BaCaV2O6 (Cmcm)

The starting structure is that of SrCaTi2O6 (Cmcm), with Ti replaced by V, and Sr replaced by Ba.

Method
VASP relaxed the atoms and the lattice in PBE+U, with PBE PAW potentials (O, Ca_pv, V_pv, Ba_sv_GW), a 520 eV cutoff, Gaussian smearing of 0.05 eV, U = 3.25 eV on V d and 4×4×3 k-points along the computed cell's own vectors. r2SCAN was run once at that geometry, with no U, from the same starting spins. The spins are collinear and spin–orbit coupling is left out, so no moment has an orbital part. An atom's moment is the part within a sphere round it, so the atoms' moments needn't add up to the cell's. In a test, such moments on V to Ni lay typically 0.2 to 0.4 μB from measured ordered moments. In a test, a search of spin orders like the one below ended with antiparallel spins for three in four known antiferromagnets, and with parallel ones for seven in eight ferromagnets.

Computing times, on virtual CPUs of a shared Intel Xeon server
Method | k-points | Work | Runs | Total CPU time
PBE+U (VASP) | 4×4×3 | 1 cell of 20 atoms, relaxed | 17 | 15 h
r2SCAN (VASP) | 4×4×3 | 1 cell of 20 atoms, fixed geometry | 1 | 39 min
A total includes any relaxation, mostly from another method's geometry, and further runs for band edges, spin states, other properties or references, whose cells and meshes can differ.

A machine-learned potential finds that the relaxed structure, once disturbed, distorts and gains about 12 meV per atom or more. The PBE+U formation energy is against the pure elements, each relaxed by the same method but with no U on V. It includes the fitted corrections of Wang et al. (2021) that the Materials Project uses: −0.687 eV for each O and −1.700 eV for each V. In a test on known compounds, such values lay typically 0.05 eV per atom from measured enthalpies, and over 0.18 in one case of ten. It doesn't show whether the crystal is stable against other compounds.

Structure
The crystal is orthorhombic (Cmcm). Its 20-atom cell in fractional coordinates:
a, b, c = 5.556, 5.556, 7.805 Å; α, β, γ = 90°, 90°, 91.09°
O 0.7443 0.7443 0.5
O 0.7443 0.7443 0
O 0.2557 0.2557 0.5
O 0.2557 0.2557 0
O 0.7388 0.2612 0.5285
O 0.2612 0.7388 0.4715
O 0.7388 0.2612 0.9715
O 0.2612 0.7388 0.0285
O 0.4874 0.9648 0.75
O 0.9648 0.4874 0.25
O 0.5126 0.0352 0.25
O 0.0352 0.5126 0.75
Ca 0.4976 0.5024 0.75
Ca 0.5024 0.4976 0.25
V 0.5 0 0.5
V 0 0.5 0.5
V 0.5 0 0
V 0 0.5 0
Ba 0.0023 0.9977 0.75
Ba 0.9977 0.0023 0.25

Spin moments in μB, in the same order of atoms:
PBE+U: −0.02 0.02 −0.02 0.02 −0.02 −0.02 0.02 0.02 0.00 0.00 0.00 0.00 0.00 0.00 0.98 0.98 −0.98 −0.98 0.00 0.00
r2SCAN: 0.05 −0.05 0.05 −0.05 0.05 0.05 −0.05 −0.05 0.00 0.00 0.00 0.00 0.00 0.00 −0.90 −0.90 0.91 0.91 0.00 0.00

Results
Property | Method and value
Net spin moment of the 20-atom cell | PBE+U gives 0.00 μB, r2SCAN gives 0.01 μB
Formation energy | PBE+U gives −2.864 eV/atom
Volume | PBE+U gives 12.04 Å³ per atom

In PBE+U the state given has antiparallel spins that cancel, and a gap at the computed k-points. Its spins started with sizes of 3 μB on V. The crystal was first relaxed from a start with parallel spins, and two other patterns of signs were then tried at that geometry. The lower lay 12 meV per atom of V below the first state, so it was relaxed in its turn and is the one given. The first had parallel spins, with a net moment of 4.00 μB for this cell. An order that wasn't tried may lie lower. The relaxation kept the symmetry of the atoms and their starting spins. Any distortions of under 0.02 Å were then averaged out.